Relaxed structures: Cu2ZnPbSe4

Hydrostatic pressure was applied to Cu2ZnPbSe4. The atoms and the lattice relaxed at each pressure.

Cu2ZnPbSe4 (I-4), relaxed in HISS:
{"group": "I-4", "cell": {"a": 5.747, "c": 11.487}, "sites": [["Cu", "2a", 0, 0, 0], ["Cu", "2d", 0, 0.5, 0.75], ["Pb", "2c", 0, 0.5, 0.25], ["Se", "8g", 0.2334, 0.2631, 0.8817], ["Zn", "2b", 0, 0, 0.5]]}

Cu2ZnPbSe4 (I-4), at 2 GPa, relaxed in r2SCAN:
{"group": "I-4", "cell": {"a": 5.699, "c": 11.42}, "sites": [["Cu", "2a", 0, 0, 0], ["Cu", "2d", 0, 0.5, 0.75], ["Pb", "2c", 0, 0.5, 0.25], ["Se", "8g", 0.2204, 0.2709, 0.8846], ["Zn", "2b", 0, 0, 0.5]]}

Cu2ZnPbSe4 (I-4), at 2 GPa, relaxed in PBEsol:
{"group": "I-4", "cell": {"a": 5.654, "c": 11.355}, "sites": [["Cu", "2a", 0, 0, 0], ["Cu", "2d", 0, 0.5, 0.75], ["Pb", "2c", 0, 0.5, 0.25], ["Se", "8g", 0.2174, 0.2721, 0.8852], ["Zn", "2b", 0, 0, 0.5]]}

Cu2ZnPbSe4 (I-4), at 2 GPa, relaxed in HSE06:
{"group": "I-4", "cell": {"a": 5.712, "c": 11.443}, "sites": [["Cu", "2a", 0, 0, 0], ["Cu", "2d", 0, 0.5, 0.75], ["Pb", "2c", 0, 0.5, 0.25], ["Se", "8g", 0.2286, 0.265, 0.8825], ["Zn", "2b", 0, 0, 0.5]]}

Cu2ZnPbSe4 (I-4), at 2 GPa, relaxed in HISS:
{"group": "I-4", "cell": {"a": 5.688, "c": 11.376}, "sites": [["Cu", "2a", 0, 0, 0], ["Cu", "2d", 0, 0.5, 0.75], ["Pb", "2c", 0, 0.5, 0.25], ["Se", "8g", 0.232, 0.2638, 0.8819], ["Zn", "2b", 0, 0, 0.5]]}

Cu2ZnPbSe4 (I-4), at 4 GPa, relaxed in r2SCAN:
{"group": "I-4", "cell": {"a": 5.648, "c": 11.313}, "sites": [["Cu", "2a", 0, 0, 0], ["Cu", "2d", 0, 0.5, 0.75], ["Pb", "2c", 0, 0.5, 0.25], ["Se", "8g", 0.2203, 0.271, 0.8847], ["Zn", "2b", 0, 0, 0.5]]}

Cu2ZnPbSe4 (I-4), at 4 GPa, relaxed in PBEsol:
{"group": "I-4", "cell": {"a": 5.605, "c": 11.255}, "sites": [["Cu", "2a", 0, 0, 0], ["Cu", "2d", 0, 0.5, 0.75], ["Pb", "2c", 0, 0.5, 0.25], ["Se", "8g", 0.2174, 0.2723, 0.8853], ["Zn", "2b", 0, 0, 0.5]]}

Cu2ZnPbSe4 (I-4), at 4 GPa, relaxed in HSE06:
{"group": "I-4", "cell": {"a": 5.658, "c": 11.337}, "sites": [["Cu", "2a", 0, 0, 0], ["Cu", "2d", 0, 0.5, 0.75], ["Pb", "2c", 0, 0.5, 0.25], ["Se", "8g", 0.2277, 0.2656, 0.8827], ["Zn", "2b", 0, 0, 0.5]]}

Cu2ZnPbSe4 (I-4), at 4 GPa, relaxed in HISS:
{"group": "I-4", "cell": {"a": 5.637, "c": 11.277}, "sites": [["Cu", "2a", 0, 0, 0], ["Cu", "2d", 0, 0.5, 0.75], ["Pb", "2c", 0, 0.5, 0.25], ["Se", "8g", 0.2309, 0.2643, 0.8821], ["Zn", "2b", 0, 0, 0.5]]}

Cu2ZnPbSe4 (I-4), at 6 GPa, relaxed in r2SCAN:
{"group": "I-4", "cell": {"a": 5.602, "c": 11.22}, "sites": [["Cu", "2a", 0, 0, 0], ["Cu", "2d", 0, 0.5, 0.75], ["Pb", "2c", 0, 0.5, 0.25], ["Se", "8g", 0.2202, 0.2711, 0.8848], ["Zn", "2b", 0, 0, 0.5]]}

Cu2ZnPbSe4 (I-4), at 6 GPa, relaxed in PBEsol:
{"group": "I-4", "cell": {"a": 5.561, "c": 11.166}, "sites": [["Cu", "2a", 0, 0, 0], ["Cu", "2d", 0, 0.5, 0.75], ["Pb", "2c", 0, 0.5, 0.25], ["Se", "8g", 0.2174, 0.2724, 0.8854], ["Zn", "2b", 0, 0, 0.5]]}

Cu2ZnPbSe4 (I-4), at 6 GPa, relaxed in HSE06:
{"group": "I-4", "cell": {"a": 5.612, "c": 11.241}, "sites": [["Cu", "2a", 0, 0, 0], ["Cu", "2d", 0, 0.5, 0.75], ["Pb", "2c", 0, 0.5, 0.25], ["Se", "8g", 0.227, 0.266, 0.8829], ["Zn", "2b", 0, 0, 0.5]]}

Cu2ZnPbSe4 (I-4), at 6 GPa, relaxed in HISS:
{"group": "I-4", "cell": {"a": 5.591, "c": 11.192}, "sites": [["Cu", "2a", 0, 0, 0], ["Cu", "2d", 0, 0.5, 0.75], ["Pb", "2c", 0, 0.5, 0.25], ["Se", "8g", 0.2301, 0.2648, 0.8823], ["Zn", "2b", 0, 0, 0.5]]}
